Computed properties of PbSnI4 (C2/m)

PbSnI4 was modelled from PbSnCl4 (C2/m; itself made from PbI2 by substitution) by replacing Cl by I.

Method
Quantum ESPRESSO relaxed the cell in rev-vdW-DF2, with GBRV 1.5 ultrasoft PBE pseudopotentials, cutoffs of 60 Ry for the orbitals and 480 Ry for the density, and Gaussian smearing of 0.02 eV. That geometry also served for r2SCAN+rVV10 (VASP), LDA (GPAW) and all-electron LDA (VWN) (FLEUR).

Computing times, on virtual CPUs of a shared server
Method | k-points | One run
rev-vdW-DF2 (Quantum ESPRESSO) | 6×6×3 | 2.7 min on 8 CPUs
LDA (GPAW) | 6×6×3 | not given
LDA (VWN) (FLEUR) | 6×6×3 | not given
r2SCAN+rVV10 (VASP) | 6×6×3 | not given
One run is the wall time to compute the 6-atom cell from scratch, at fixed geometry with those k-points, plus any analysis of its bands, orbitals and charges, which differs between methods.

The cell's proportions changed by 28% as it relaxed. Spin-orbit coupling is left out of the properties listed below, though the crystal holds I and Pb. The formation energy's elemental references include the I2 molecule.

Structure
data_PbSnI4
_symmetry_space_group_name_H-M 'C2/m'
_symmetry_Int_Tables_number 12
_cell_length_a 14.462
_cell_length_b 4.535
_cell_length_c 7.853
_cell_angle_alpha 90
_cell_angle_beta 100.45
_cell_angle_gamma 90
loop_
_atom_site_label
_atom_site_fract_x
_atom_site_fract_y
_atom_site_fract_z
I1 0.868 0 0.1186
I2 0.3666 0 0.6261
Sn1 0 0.5 0
Pb1 0 0 0.5

Sn has 6 I at 3.21 Å; Pb has 6 I at 3.25 Å.

Properties
Property | Method and value
Band gap (eV) | r2SCAN+rVV10 gives 2.24, LDA gives 1.80, LDA (VWN) gives 1.80
Formation energy (eV/atom) | rev-vdW-DF2 gives −0.869
Volume per atom (Å³) | rev-vdW-DF2 gives 42.21

Local-orbital LDA in the program SIESTA has no result, as it relaxes the parent to another structure. Local-orbital LDA in the program CP2K has no result, as its relaxation didn't settle in 14 steps.